Relaxed structures: VPd3

The amount of W in VPd3 was varied, by putting it in place of one V atom in cells of 32 and 20 atoms. In each cell the atoms and the lattice relaxed.

W substituting for V in VPd3 (I4/mmm), 20% W, spin-polarized, relaxed in PBEsol (VASP):
{"group": "I4/m", "cell": {"a": 8.539, "c": 7.753}, "sites": [["Pd", "2b", 0, 0, 0.5], ["Pd", "4d", 0, 0.5, 0.25], ["Pd", "8h", 0.0997, 0.7004, 0], ["Pd", "16i", 0.1001, 0.2004, 0.2507], ["V", "8h", 0.1009, 0.7004, 0.5], ["W", "2a", 0, 0, 0]]}
